Computed properties of BaCaZnSe3 (Cmcm)

The starting structure is a calculated one from the Open Quantum Materials Database.

Method
r2SCAN: meta-GGA DFT (our DFT code), gave the structure
HSE06: hybrid DFT (VASP), at the r2SCAN geometry
PBEsol: plane-wave DFT (our DFT code), relaxed for itself

Computing times, on virtual CPUs of a shared AMD EPYC server
Method | k-points | One run
r2SCAN (our DFT code) | 6×6×2 | 80 s on 1 CPU
PBEsol (our DFT code) | 6×6×2 | 49 s on 1 CPU
MVS (VASP) | 6×6×2 | not given
GLLB-SC (GPAW) | 6×6×2 | not given
HSE06 (VASP) | 3×3×1 | not given
DSH (VASP) | 3×3×1 | not given
One run is the wall time to compute the 12-atom cell from scratch, at fixed geometry with those k-points, plus any analysis of its bands, orbitals and charges, which differs between methods. One run of DSH (VASP) leaves out the run for its permittivity.

Structure
The crystal is orthorhombic (Cmcm). Its primitive cell in extended XYZ format, in Å:
12
Lattice="2.1218 -7.0748 0 2.1218 7.0748 0 0 0 11.0361" pbc="T T T"
Ca 0 0 0
Ca 0 0 5.518
Zn 2.122 0.503 2.759
Zn 2.122 -0.503 8.277
Se 2.122 6.12 2.759
Se 2.122 -6.12 8.277
Se 2.122 -1.917 6.3
Se 2.122 1.917 4.736
Se 2.122 1.917 0.782
Se 2.122 -1.917 10.254
Ba 2.122 -3.509 2.759
Ba 2.122 3.509 8.277

Stability
At 0 K, r2SCAN finds no imaginary vibration at the zone centre, though PBEsol finds it unstable against strain.

Properties
Property | Method and value
Band gap (eV) | r2SCAN gives 2.29, HSE06 gives 2.79, PBEsol gives 1.70
Formation energy (eV/atom) | r2SCAN gives −1.840, PBEsol gives −1.593
Volume per atom (Å³) | r2SCAN gives 27.61, PBEsol gives 26.41
Mean static permittivity | r2SCAN gives 12.5, PBEsol gives 13.4
Harmonic-mean electron mass (m_e) | r2SCAN gives 0.435, PBEsol gives 0.417

In r2SCAN the gap is indirect; the valence edge is mainly Se p. GLLB-SC in the program GPAW disagrees on the band gap, giving 3.54 eV. r2SCAN+D4 in our DFT code has no result, as its dispersion term jumps near this geometry.